Relaxed structures from a DFT study of Gd on Si's site in Si (Fd-3m)

They can include metastable forms and reference structures, such as a clean host or a free molecule. Learned potentials proposed many of the starting structures, and made any amorphous part.

A periodic cell (GdSi53, charge +1), relaxed in r2SCAN:
54
Lattice="8.1665 -8.1665 0 8.1665 0 8.1665 0 -8.1665 8.1665" pbc="T T T"
Gd 0.589 -0.336 0.483
Si 7.532 -6.274 1.891
Si 4.789 -3.39 2.058
Si 2.444 -0.706 2.445
Si 8.875 -10.139 3.444
Si 6.133 -7.439 3.379
Si 3.415 -4.741 3.412
Si 7.523 -3.567 4.661
Si 7.484 -8.777 4.768
Si 4.747 -6.145 4.753
Si 10.257 -6.089 4.829
Si 2.054 -3.387 4.764
Si 4.992 -0.789 4.986
Si 6.148 -10.15 6.147
Si 8.866 -7.457 6.149
Si 3.369 -7.431 6.146
Si 6.101 -4.78 6.113
Si 8.894 -12.901 6.175
Si 11.558 -10.231 6.185
Si 6.786 -1.104 6.779
Si 7.496 -11.539 7.489
Si 4.774 -8.775 7.478
Si 10.209 -8.827 7.506
Si 1.915 -6.224 7.535
Si 7.486 -6.094 7.482
Si 12.892 -5.973 7.544
Si 4.682 -3.518 7.519
Si 10.152 -3.281 7.522
Si 14.157 -10.224 8.811
Si 11.57 -7.44 8.839
Si 8.84 -4.72 8.841
Si 11.488 -13.043 8.863
Si 6.185 -12.898 8.899
Si 8.864 -10.208 8.865
Si 3.443 -10.138 8.878
Si 6.149 -7.456 8.869
Si 10.205 -11.607 10.207
Si 7.507 -8.832 10.207
Si 12.909 -8.804 10.209
Si 4.82 -6.085 10.238
Si 10.216 -6.073 10.195
Si 7.524 -3.296 10.164
Si 8.874 -13.089 11.472
Si 11.542 -10.196 11.548
Si 8.856 -7.443 11.549
Si 14.314 -12.805 11.555
Si 6.204 -10.243 11.573
Si 11.814 -15.556 11.808
Si 12.94 -11.475 12.934
Si 10.213 -8.799 12.908
Si 7.564 -5.983 12.859
Si 8.78 -10.244 14.125
Si 14.349 -15.322 14.322
Si 11.553 -12.79 14.314

A periodic cell (GdSi127, atomic moments summing to 0.4 μB), relaxed in r2SCAN:
128
Lattice="10.8887 -10.8887 0 10.8887 0 10.8887 0 -10.8887 10.8887" pbc="T T T"
Gd 11.762 -10.42 1.542
Si 7.444 -6.082 2.04
Si 4.748 -3.39 2.022
Si 9.915 -8.55 2.158
Si 2.7 -1.337 2.602
Si 8.796 -10.18 3.407
Si 6.118 -7.483 3.406
Si 3.396 -4.761 3.401
Si 11.54 -13.008 3.458
Si 10.211 -11.531 4.743
Si 12.893 -8.849 4.742
Si 7.455 -8.845 4.795
Si 4.757 -6.121 4.764
Si 10.205 -6.093 4.795
Si 2.038 -3.449 4.817
Si 7.48 -3.394 4.763
Si 4.806 -0.676 4.814
Si 8.848 -12.922 6.096
Si 14.288 -12.927 6.137
Si 6.101 -10.205 6.143
Si 11.566 -10.205 6.133
Si 3.394 -7.483 6.13
Si 8.843 -7.483 6.129
Si 6.12 -4.759 6.126
Si 11.564 -15.69 6.171
Si 10.205 -14.277 7.471
Si 7.493 -11.564 7.47
Si 12.928 -11.566 7.492
Si 4.746 -8.845 7.492
Si 10.204 -8.842 7.487
Si 15.638 -8.843 7.471
Si 2.033 -6.157 7.525
Si 7.48 -6.121 7.487
Si 12.925 -6.132 7.47
Si 4.761 -3.4 7.493
Si 10.202 -3.388 7.49
Si 7.517 -0.671 7.524
Si 8.842 -15.634 8.831
Si 6.132 -12.928 8.83
Si 11.564 -12.928 8.848
Si 8.844 -10.207 8.846
Si 14.29 -10.203 8.848
Si 6.116 -7.482 8.848
Si 11.568 -7.483 8.847
Si 8.841 -4.757 8.848
Si 11.583 -18.416 8.894
Si 14.289 -15.656 8.854
Si 17.017 -12.929 8.854
Si 3.376 -10.173 8.858
Si 10.216 -16.989 10.178
Si 7.483 -14.284 10.202
Si 12.927 -14.289 10.206
Si 10.206 -11.564 10.205
Si 15.65 -11.566 10.206
Si 4.783 -11.532 10.16
Si 18.35 -8.854 10.178
Si 7.483 -8.842 10.202
Si 12.925 -8.845 10.205
Si 4.766 -6.119 10.216
Si 10.202 -6.122 10.202
Si 15.645 -6.122 10.201
Si 7.479 -3.407 10.216
Si 12.893 -3.423 10.159
Si 1.989 -8.921 10.272
Si 10.28 -0.637 10.262
Si 3.44 -12.969 11.438
Si 14.273 -18.384 11.52
Si 8.74 -18.267 11.482
Si 19.745 -12.914 11.52
Si 17.011 -15.652 11.569
Si 6.107 -15.636 11.559
Si 11.563 -15.646 11.569
Si 8.844 -12.926 11.568
Si 14.287 -12.927 11.568
Si 6.13 -10.209 11.567
Si 11.566 -10.205 11.572
Si 17.007 -10.201 11.568
Si 8.845 -7.484 11.568
Si 14.287 -7.484 11.567
Si 11.569 -4.77 11.566
Si 12.937 -17.015 12.906
Si 10.204 -14.285 12.929
Si 15.65 -14.288 12.925
Si 7.487 -11.567 12.931
Si 12.928 -11.566 12.929
Si 18.377 -11.574 12.905
Si 4.767 -8.825 12.897
Si 10.204 -8.844 12.929
Si 15.647 -8.843 12.929
Si 7.484 -6.124 12.928
Si 12.928 -6.127 12.93
Si 10.188 -3.405 12.898
Si 14.365 -21.066 14.343
Si 17.014 -18.379 14.295
Si 11.543 -18.323 14.296
Si 19.739 -15.654 14.294
Si 8.843 -15.644 14.295
Si 14.281 -15.649 14.284
Si 6.117 -12.924 14.288
Si 11.565 -12.926 14.293
Si 17.011 -12.92 14.284
Si 8.846 -10.207 14.296
Si 14.287 -10.203 14.293
Si 11.566 -7.486 14.295
Si 15.648 -17.008 15.637
Si 18.37 -14.288 15.637
Si 12.928 -14.286 15.65
Si 10.209 -11.563 15.656
Si 15.648 -11.566 15.65
Si 7.488 -8.847 15.659
Si 12.924 -8.847 15.655
Si 10.207 -6.128 15.659
Si 14.282 -18.375 16.985
Si 19.74 -18.38 17.025
Si 17.01 -15.65 17.006
Si 11.566 -15.629 17.03
Si 8.842 -12.921 17.018
Si 14.282 -12.92 17.016
Si 11.566 -10.205 17.025
Si 17.048 -21.092 17.059
Si 18.371 -17.01 18.367
Si 15.648 -14.287 18.362
Si 12.927 -11.564 18.387
Si 10.21 -8.848 18.394
Si 16.994 -18.369 19.719
Si 14.289 -15.661 19.718
Si 11.536 -12.909 19.741
Si 19.776 -21.11 19.781

A periodic cell (GdSi53, atomic moments summing to 0.5 μB), relaxed in r2SCAN:
54
Lattice="8.1665 -8.1665 0 8.1665 0 8.1665 0 -8.1665 8.1665" pbc="T T T"
Si 7.657 -6.241 1.93
Si 4.899 -3.503 1.984
Si 2.732 -1.429 2.819
Si 6.146 -7.42 3.322
Si 8.698 -10.187 3.364
Si 3.43 -4.759 3.351
Si 7.425 -8.782 4.737
Si 4.778 -6.123 4.71
Si 10.17 -6.079 4.739
Si 7.511 -3.393 4.729
Si 2.066 -3.333 4.657
Si 4.782 -0.656 4.726
Si 8.816 -12.83 6.003
Si 6.077 -10.181 6.093
Si 11.569 -10.176 6.097
Si 8.838 -7.471 6.094
Si 3.364 -7.403 6.079
Si 6.113 -4.739 6.075
Si 1.983 -5.975 7.329
Si 7.467 -11.535 7.426
Si 7.468 -6.102 7.433
Si 12.943 -6.098 7.444
Si 4.756 -3.389 7.441
Si 10.174 -3.384 7.446
Si 7.438 -0.612 7.415
Si 4.725 -8.792 7.453
Si 10.202 -8.824 7.452
Si 6.258 -13.026 8.805
Si 11.525 -12.895 8.755
Si 3.507 -10.316 8.82
Si 8.835 -10.191 8.805
Si 14.266 -10.166 8.754
Si 6.118 -7.466 8.812
Si 11.576 -7.463 8.805
Si 8.836 -4.76 8.813
Gd 1.424 -8.092 9.019
Si 4.729 -6.09 10.117
Si 7.429 -3.392 10.107
Si 10.191 -11.556 10.164
Si 7.478 -8.831 10.166
Si 12.94 -8.818 10.164
Si 10.212 -6.11 10.165
Si 8.818 -12.925 11.514
Si 14.248 -12.902 11.519
Si 6.142 -10.21 11.541
Si 11.542 -10.163 11.51
Si 8.838 -7.463 11.527
Si 11.579 -15.574 11.571
Si 12.889 -11.528 12.872
Si 10.195 -8.817 12.898
Si 7.467 -6.084 12.852
Si 14.289 -15.608 14.238
Si 11.568 -12.902 14.264
Si 8.806 -10.163 14.268

A periodic cell (GdSi53, charge +1), relaxed in HSE06:
54
Lattice="8.1665 -8.1665 0 8.1665 0 8.1665 0 -8.1665 8.1665" pbc="T T T"
Gd 8.842 -7.48 1.718
Si 4.771 -3.406 2.083
Si 6.968 -5.609 2.287
Si 2.548 -1.186 2.274
Si 8.859 -10.303 3.393
Si 6.023 -7.471 3.395
Si 3.379 -4.789 3.411
Si 7.527 -8.804 4.667
Si 10.165 -6.169 4.662
Si 4.705 -6.129 4.819
Si 2.04 -3.456 4.814
Si 7.491 -3.342 4.822
Si 4.824 -0.675 4.818
Si 6.138 -10.193 6.008
Si 11.584 -10.221 6.115
Si 8.847 -7.485 6.097
Si 6.111 -4.75 6.115
Si 8.864 -13.005 6.162
Si 3.324 -7.47 6.17
Si 7.526 -11.51 7.382
Si 4.819 -8.811 7.387
Si 10.215 -8.849 7.44
Si 12.878 -6.157 7.385
Si 7.483 -6.119 7.441
Si 10.177 -3.458 7.386
Si 4.764 -3.402 7.489
Si 1.903 -6.256 7.595
Si 7.623 -0.548 7.598
Si 6.031 -12.827 8.626
Si 3.51 -10.313 8.632
Si 11.529 -12.969 8.751
Si 8.844 -10.189 8.816
Si 14.33 -10.17 8.752
Si 6.144 -7.491 8.816
Si 11.553 -7.477 8.815
Si 8.854 -4.78 8.816
Si 10.226 -11.563 10.128
Si 12.927 -8.86 10.127
Si 4.768 -6.108 10.126
Si 7.471 -3.406 10.128
Si 7.498 -8.836 10.185
Si 10.199 -6.134 10.185
Si 14.307 -12.946 11.523
Si 11.555 -10.191 11.524
Si 11.668 -15.67 11.557
Si 8.832 -12.831 11.56
Si 6.153 -10.181 11.578
Si 8.848 -7.485 11.569
Si 12.93 -11.569 12.835
Si 10.212 -8.847 12.915
Si 7.485 -6.122 12.914
Si 11.554 -12.947 14.171
Si 14.371 -15.667 14.334
Si 8.836 -10.13 14.335

A periodic cell (GdSi53, net moment 1 μB), relaxed in HSE06:
54
Lattice="8.1665 -8.1665 0 8.1665 0 8.1665 0 -8.1665 8.1665" pbc="T T T"
Gd 8.603 -7.241 1.654
Si 4.895 -3.521 2.049
Si 2.346 -0.956 2.062
Si 6.766 -5.379 2.632
Si 8.896 -10.241 3.368
Si 3.413 -4.782 3.405
Si 6.022 -7.485 3.468
Si 7.544 -8.822 4.696
Si 10.208 -6.17 4.698
Si 2.06 -3.419 4.758
Si 4.808 -0.681 4.755
Si 4.685 -6.13 4.86
Si 7.513 -3.315 4.856
Si 6.154 -10.194 6.046
Si 8.906 -12.966 6.119
Si 11.592 -10.208 6.103
Si 8.86 -7.481 6.116
Si 6.133 -4.756 6.133
Si 3.337 -7.489 6.218
Si 7.556 -11.53 7.389
Si 4.81 -8.852 7.444
Si 12.914 -6.178 7.387
Si 10.234 -3.436 7.442
Si 10.23 -8.85 7.456
Si 7.501 -6.121 7.475
Si 4.774 -3.395 7.483
Si 1.914 -6.21 7.574
Si 7.594 -0.541 7.567
Si 6.175 -12.963 8.638
Si 11.548 -12.955 8.767
Si 3.568 -10.358 8.757
Si 8.858 -10.197 8.831
Si 14.335 -10.169 8.765
Si 6.145 -7.494 8.836
Si 11.577 -7.478 8.829
Si 8.871 -4.765 8.835
Si 10.238 -11.563 10.158
Si 12.946 -8.853 10.156
Si 7.507 -8.843 10.198
Si 4.767 -6.112 10.152
Si 10.219 -6.129 10.196
Si 7.494 -3.383 10.153
Si 11.629 -15.683 11.536
Si 14.319 -12.937 11.522
Si 8.874 -12.821 11.632
Si 6.161 -10.212 11.569
Si 11.576 -10.193 11.559
Si 8.863 -7.486 11.573
Si 12.956 -11.574 12.867
Si 10.221 -8.842 12.937
Si 7.498 -6.116 12.914
Si 11.578 -12.944 14.21
Si 14.348 -15.693 14.283
Si 8.871 -10.133 14.381

A periodic cell (GdSi53, charge -1), relaxed in HSE06:
54
Lattice="8.1665 -8.1665 0 8.1665 0 8.1665 0 -8.1665 8.1665" pbc="T T T"
Gd 8.442 -7.088 1.506
Si 4.836 -3.463 1.995
Si 2.2 -0.803 1.984
Si 6.671 -5.289 2.838
Si 8.932 -10.236 3.357
Si 3.435 -4.768 3.386
Si 6.082 -7.525 3.468
Si 7.565 -8.869 4.712
Si 10.256 -6.19 4.717
Si 2.062 -3.432 4.737
Si 4.821 -0.685 4.736
Si 4.736 -6.123 4.812
Si 7.512 -3.364 4.812
Si 8.914 -12.956 6.111
Si 6.161 -10.214 6.076
Si 11.602 -10.219 6.09
Si 8.875 -7.497 6.117
Si 6.145 -4.765 6.142
Si 3.369 -7.473 6.175
Si 7.546 -11.568 7.421
Si 4.794 -8.854 7.437
Si 12.948 -6.172 7.418
Si 10.238 -3.418 7.438
Si 10.242 -8.866 7.463
Si 1.944 -6.204 7.529
Si 7.511 -6.133 7.478
Si 4.78 -3.403 7.484
Si 7.586 -0.572 7.519
Si 6.176 -12.97 8.734
Si 11.559 -12.967 8.764
Si 3.498 -10.286 8.782
Si 8.863 -10.215 8.837
Si 14.345 -10.184 8.761
Si 6.144 -7.505 8.829
Si 11.592 -7.487 8.834
Si 8.882 -4.766 8.827
Si 10.242 -11.59 10.163
Si 7.503 -8.856 10.199
Si 12.971 -8.863 10.159
Si 4.768 -6.129 10.16
Si 10.229 -6.128 10.195
Si 7.512 -3.385 10.159
Si 11.628 -15.716 11.532
Si 14.326 -12.944 11.519
Si 8.909 -12.886 11.633
Si 6.148 -10.238 11.555
Si 11.589 -10.209 11.554
Si 8.869 -7.493 11.566
Si 12.965 -11.584 12.88
Si 10.233 -8.851 12.925
Si 7.505 -6.123 12.915
Si 11.597 -12.949 14.241
Si 14.337 -15.699 14.275
Si 8.86 -10.162 14.34

A periodic cell (GdSi53, charge +1), relaxed in DD-RSH-CAM:
54
Lattice="8.1665 -8.1665 0 8.1665 0 8.1665 0 -8.1665 8.1665" pbc="T T T"
Gd 8.842 -7.48 1.736
Si 4.771 -3.406 2.08
Si 6.96 -5.601 2.294
Si 2.556 -1.194 2.28
Si 8.857 -10.304 3.394
Si 6.022 -7.473 3.397
Si 3.379 -4.788 3.41
Si 7.527 -8.804 4.668
Si 10.165 -6.169 4.662
Si 4.704 -6.129 4.82
Si 2.041 -3.456 4.815
Si 7.49 -3.341 4.822
Si 4.825 -0.676 4.819
Si 6.138 -10.193 6.008
Si 11.585 -10.221 6.115
Si 8.847 -7.485 6.098
Si 6.11 -4.749 6.116
Si 8.864 -13.006 6.162
Si 3.323 -7.47 6.17
Si 7.528 -11.509 7.381
Si 4.82 -8.809 7.386
Si 10.215 -8.849 7.439
Si 12.878 -6.159 7.383
Si 7.483 -6.119 7.44
Si 10.175 -3.459 7.384
Si 4.764 -3.402 7.491
Si 1.896 -6.263 7.594
Si 7.63 -0.54 7.597
Si 6.029 -12.825 8.622
Si 3.512 -10.315 8.628
Si 11.525 -12.973 8.746
Si 14.335 -10.166 8.748
Si 8.845 -10.189 8.816
Si 6.144 -7.49 8.816
Si 11.553 -7.478 8.815
Si 8.853 -4.78 8.816
Si 10.227 -11.565 10.126
Si 12.928 -8.861 10.125
Si 4.767 -6.107 10.124
Si 7.47 -3.405 10.127
Si 7.498 -8.836 10.185
Si 10.199 -6.134 10.185
Si 14.306 -12.946 11.522
Si 11.555 -10.192 11.523
Si 11.669 -15.668 11.558
Si 8.834 -12.83 11.561
Si 6.153 -10.182 11.578
Si 8.848 -7.485 11.569
Si 12.93 -11.57 12.836
Si 10.212 -8.847 12.913
Si 7.485 -6.121 12.912
Si 11.553 -12.948 14.171
Si 14.373 -15.667 14.334
Si 8.836 -10.129 14.334

A periodic cell (GdSi53, net moment 1 μB), relaxed in DD-RSH-CAM:
54
Lattice="8.1665 -8.1665 0 8.1665 0 8.1665 0 -8.1665 8.1665" pbc="T T T"
Gd 8.605 -7.244 1.679
Si 4.896 -3.522 2.051
Si 2.36 -0.969 2.067
Si 6.759 -5.372 2.639
Si 8.892 -10.24 3.367
Si 3.411 -4.78 3.405
Si 6.021 -7.485 3.469
Si 7.544 -8.819 4.695
Si 10.206 -6.171 4.697
Si 2.059 -3.417 4.757
Si 4.807 -0.68 4.754
Si 4.683 -6.128 4.859
Si 7.511 -3.313 4.855
Si 6.154 -10.194 6.045
Si 8.906 -12.967 6.118
Si 11.593 -10.208 6.103
Si 8.86 -7.481 6.118
Si 6.132 -4.755 6.133
Si 3.336 -7.488 6.217
Si 7.557 -11.53 7.388
Si 4.812 -8.85 7.441
Si 12.914 -6.179 7.385
Si 10.232 -3.438 7.439
Si 10.23 -8.85 7.456
Si 7.5 -6.12 7.474
Si 4.774 -3.395 7.484
Si 1.906 -6.217 7.575
Si 7.601 -0.533 7.568
Si 6.176 -12.964 8.637
Si 3.575 -10.365 8.75
Si 11.543 -12.958 8.762
Si 8.858 -10.197 8.832
Si 14.338 -10.165 8.761
Si 6.145 -7.493 8.836
Si 11.576 -7.478 8.83
Si 8.87 -4.765 8.835
Si 4.767 -6.11 10.149
Si 10.238 -11.564 10.156
Si 12.947 -8.854 10.154
Si 7.507 -8.843 10.198
Si 10.218 -6.129 10.196
Si 7.492 -3.383 10.151
Si 11.629 -15.679 11.536
Si 14.319 -12.937 11.521
Si 8.874 -12.82 11.633
Si 6.16 -10.211 11.57
Si 11.576 -10.193 11.559
Si 8.863 -7.486 11.573
Si 12.956 -11.574 12.867
Si 10.222 -8.842 12.936
Si 7.498 -6.116 12.913
Si 11.577 -12.945 14.209
Si 14.348 -15.693 14.283
Si 8.87 -10.132 14.381

A periodic cell (GdSi53, charge -1), relaxed in DD-RSH-CAM:
54
Lattice="8.1665 -8.1665 0 8.1665 0 8.1665 0 -8.1665 8.1665" pbc="T T T"
Gd 8.446 -7.093 1.528
Si 4.838 -3.465 1.995
Si 2.211 -0.812 1.98
Si 6.665 -5.283 2.845
Si 8.93 -10.233 3.354
Si 3.432 -4.766 3.387
Si 6.08 -7.524 3.47
Si 7.565 -8.867 4.71
Si 10.254 -6.192 4.716
Si 2.058 -3.43 4.737
Si 4.82 -0.681 4.736
Si 4.734 -6.118 4.812
Si 7.508 -3.362 4.812
Si 8.915 -12.957 6.113
Si 6.162 -10.213 6.074
Si 11.602 -10.219 6.089
Si 8.874 -7.497 6.119
Si 6.143 -4.763 6.146
Si 3.369 -7.473 6.174
Si 7.547 -11.568 7.421
Si 4.796 -8.853 7.434
Si 12.948 -6.173 7.418
Si 10.236 -3.42 7.435
Si 10.243 -8.867 7.462
Si 1.938 -6.212 7.53
Si 7.51 -6.132 7.479
Si 4.779 -3.401 7.486
Si 7.594 -0.566 7.519
Si 6.181 -12.976 8.735
Si 11.555 -12.97 8.761
Si 3.505 -10.293 8.775
Si 8.863 -10.214 8.837
Si 14.349 -10.18 8.758
Si 6.144 -7.505 8.83
Si 11.591 -7.487 8.835
Si 8.881 -4.766 8.828
Si 10.242 -11.591 10.162
Si 7.502 -8.856 10.2
Si 12.972 -8.863 10.158
Si 4.768 -6.128 10.158
Si 10.229 -6.127 10.196
Si 7.511 -3.384 10.158
Si 11.627 -15.714 11.529
Si 14.327 -12.944 11.518
Si 8.908 -12.885 11.634
Si 6.145 -10.237 11.556
Si 11.59 -10.209 11.553
Si 8.868 -7.493 11.566
Si 12.966 -11.584 12.88
Si 10.234 -8.851 12.923
Si 7.505 -6.123 12.915
Si 11.597 -12.951 14.24
Si 14.338 -15.699 14.276
Si 8.86 -10.162 14.339
